Relaxed structures: CdIn2O4

The amount of Ga in CdIn2O4 was varied, by putting it in place of one In atom in cells of 28 and 14 atoms. In each cell the atoms and the lattice relaxed.

CdIn2O4 (Fd-3m), relaxed in WC (GPAW):
{"group": "Fd-3m", "origin": 2, "cell": {"a": 9.184}, "sites": [["Cd", "8a", 0.125, 0.125, 0.125], ["In", "16d", 0, 0, 0.5], ["O", "32e", 0.0127, 0.0127, 0.7373]]}

CdIn2O4 (Fd-3m), relaxed in vdW-DF3-opt2 (Quantum ESPRESSO):
{"group": "Fd-3m", "origin": 2, "cell": {"a": 9.236}, "sites": [["Cd", "8a", 0.125, 0.125, 0.125], ["In", "16d", 0, 0, 0.5], ["O", "32e", 0.0131, 0.0131, 0.7369]]}

CdIn2O4 (Fd-3m), relaxed in HISS (our DFT code):
{"group": "Fd-3m", "origin": 2, "cell": {"a": 9.13}, "sites": [["Cd", "8a", 0.125, 0.125, 0.125], ["In", "16d", 0, 0, 0.5], ["O", "32e", 0.0134, 0.0134, 0.7366]]}

Ga substituting for In in CdIn2O4 (Fd-3m), 12.5% Ga, relaxed in HSE06 (our DFT code):
{"group": "P2/m", "cell": {"a": 6.424, "b": 6.473, "c": 9.11, "beta": 90.62}, "sites": [["Cd", "2m", 0.2487, 0, 0.6288], ["Cd", "2n", 0.2506, 0.5, 0.8799], ["Ga", "1a", 0, 0, 0], ["In", "1d", 0.5, 0, 0], ["In", "1f", 0, 0.5, 0.5], ["In", "1h", 0.5, 0.5, 0.5], ["In", "4o", 0.2434, 0.2488, 0.2461], ["O", "2m", 0.0174, 0, 0.2212], ["O", "2m", 0.4693, 0, 0.2359], ["O", "2n", 0.023, 0.5, 0.2629], ["O", "2n", 0.4704, 0.5, 0.2588], ["O", "4o", 0.2348, 0.2131, 0.0089], ["O", "4o", 0.2492, 0.274, 0.4856]]}

Ga substituting for In in CdIn2O4 (Fd-3m), 12.5% Ga, relaxed in PBEsol (our DFT code):
{"group": "P2/m", "cell": {"a": 6.426, "b": 6.475, "c": 9.111, "beta": 90.61}, "sites": [["Cd", "2m", 0.2481, 0, 0.6288], ["Cd", "2n", 0.2511, 0.5, 0.8804], ["Ga", "1a", 0, 0, 0], ["In", "1d", 0.5, 0, 0], ["In", "1f", 0, 0.5, 0.5], ["In", "1h", 0.5, 0.5, 0.5], ["In", "4o", 0.2435, 0.2488, 0.2461], ["O", "2m", 0.0164, 0, 0.2214], ["O", "2m", 0.4705, 0, 0.2367], ["O", "2n", 0.0218, 0.5, 0.2623], ["O", "2n", 0.4715, 0.5, 0.2583], ["O", "4o", 0.2343, 0.2136, 0.0082], ["O", "4o", 0.2493, 0.2729, 0.4861]]}

Ga substituting for In in CdIn2O4 (Fd-3m), 12.5% Ga, relaxed in r2SCAN (our DFT code):
{"group": "P2/m", "cell": {"a": 6.429, "b": 6.482, "c": 9.118, "beta": 90.66}, "sites": [["Cd", "2m", 0.2482, 0, 0.6289], ["Cd", "2n", 0.2513, 0.5, 0.8805], ["Ga", "1a", 0, 0, 0], ["In", "1d", 0.5, 0, 0], ["In", "1f", 0, 0.5, 0.5], ["In", "1h", 0.5, 0.5, 0.5], ["In", "4o", 0.2431, 0.2488, 0.246], ["O", "2m", 0.0169, 0, 0.2208], ["O", "2m", 0.4694, 0, 0.2362], ["O", "2n", 0.0223, 0.5, 0.2627], ["O", "2n", 0.4705, 0.5, 0.2586], ["O", "4o", 0.2341, 0.2128, 0.0085], ["O", "4o", 0.2492, 0.2736, 0.4857]]}

Ga substituting for In in CdIn2O4 (Fd-3m), 12.5% Ga, relaxed in vdW-DF3-opt2 (Quantum ESPRESSO):
{"group": "P2/m", "cell": {"a": 6.457, "b": 6.507, "c": 9.159, "beta": 90.62}, "sites": [["Cd", "2m", 0.2483, 0, 0.6286], ["Cd", "2n", 0.2513, 0.5, 0.8803], ["Ga", "1a", 0, 0, 0], ["In", "1d", 0.5, 0, 0], ["In", "1f", 0, 0.5, 0.5], ["In", "1h", 0.5, 0.5, 0.5], ["In", "4o", 0.2435, 0.2489, 0.2462], ["O", "2m", 0.0172, 0, 0.2216], ["O", "2m", 0.4697, 0, 0.2362], ["O", "2n", 0.0226, 0.5, 0.2628], ["O", "2n", 0.4707, 0.5, 0.2589], ["O", "4o", 0.2349, 0.2133, 0.0087], ["O", "4o", 0.2493, 0.2737, 0.4856]]}

Ga substituting for In in CdIn2O4 (Fd-3m), 12.5% Ga, relaxed in HISS (our DFT code):
{"group": "P2/m", "cell": {"a": 6.384, "b": 6.433, "c": 9.046, "beta": 90.63}, "sites": [["Cd", "2m", 0.2489, 0, 0.6288], ["Cd", "2n", 0.2507, 0.5, 0.8795], ["Ga", "1a", 0, 0, 0], ["In", "1d", 0.5, 0, 0], ["In", "1f", 0, 0.5, 0.5], ["In", "1h", 0.5, 0.5, 0.5], ["In", "4o", 0.2433, 0.2487, 0.2461], ["O", "2m", 0.0176, 0, 0.2213], ["O", "2m", 0.4687, 0, 0.236], ["O", "2n", 0.0234, 0.5, 0.263], ["O", "2n", 0.4699, 0.5, 0.2589], ["O", "4o", 0.235, 0.213, 0.0089], ["O", "4o", 0.2492, 0.2744, 0.4857]]}

Ga substituting for In in CdIn2O4 (Fd-3m), 25% Ga, relaxed in HSE06 (our DFT code):
{"group": "R-3m", "cell": {"a": 6.444, "c": 15.434}, "sites": [["Cd", "6c", 0, 0, 0.3761], ["Ga", "3a", 0, 0, 0], ["In", "9d", 0, 0.5, 0.5], ["O", "6c", 0, 0, 0.2364], ["O", "18h", 0.0462, 0.5231, 0.7485]]}

Ga substituting for In in CdIn2O4 (Fd-3m), 25% Ga, relaxed in PBEsol (our DFT code):
{"group": "R-3m", "cell": {"a": 6.445, "c": 15.439}, "sites": [["Cd", "6c", 0, 0, 0.3766], ["Ga", "3a", 0, 0, 0], ["In", "9d", 0, 0.5, 0.5], ["O", "6c", 0, 0, 0.2372], ["O", "18h", 0.0454, 0.5227, 0.7481]]}

Ga substituting for In in CdIn2O4 (Fd-3m), 25% Ga, relaxed in r2SCAN (our DFT code):
{"group": "R-3m", "cell": {"a": 6.453, "c": 15.429}, "sites": [["Cd", "6c", 0, 0, 0.3767], ["Ga", "3a", 0, 0, 0], ["In", "9d", 0, 0.5, 0.5], ["O", "6c", 0, 0, 0.2368], ["O", "18h", 0.0465, 0.5232, 0.7482]]}

Ga substituting for In in CdIn2O4 (Fd-3m), 25% Ga, relaxed in WC (GPAW):
{"group": "R-3m", "cell": {"a": 6.445, "c": 15.453}, "sites": [["Cd", "6c", 0, 0, 0.3764], ["Ga", "3a", 0, 0, 0], ["In", "9d", 0, 0.5, 0.5], ["O", "6c", 0, 0, 0.2371], ["O", "18h", 0.0442, 0.5221, 0.7487]]}

Ga substituting for In in CdIn2O4 (Fd-3m), 25% Ga, relaxed in vdW-DF3-opt2 (Quantum ESPRESSO):
{"group": "R-3m", "cell": {"a": 6.48, "c": 15.515}, "sites": [["Cd", "6c", 0, 0, 0.3766], ["Ga", "3a", 0, 0, 0], ["In", "9d", 0, 0.5, 0.5], ["O", "6c", 0, 0, 0.2367], ["O", "18h", 0.0459, 0.5229, 0.7485]]}

Ga substituting for In in CdIn2O4 (Fd-3m), 25% Ga, relaxed in HISS (our DFT code):
{"group": "R-3m", "cell": {"a": 6.404, "c": 15.327}, "sites": [["Cd", "6c", 0, 0, 0.376], ["Ga", "3a", 0, 0, 0], ["In", "9d", 0, 0.5, 0.5], ["O", "6c", 0, 0, 0.2363], ["O", "18h", 0.0464, 0.5232, 0.7486]]}
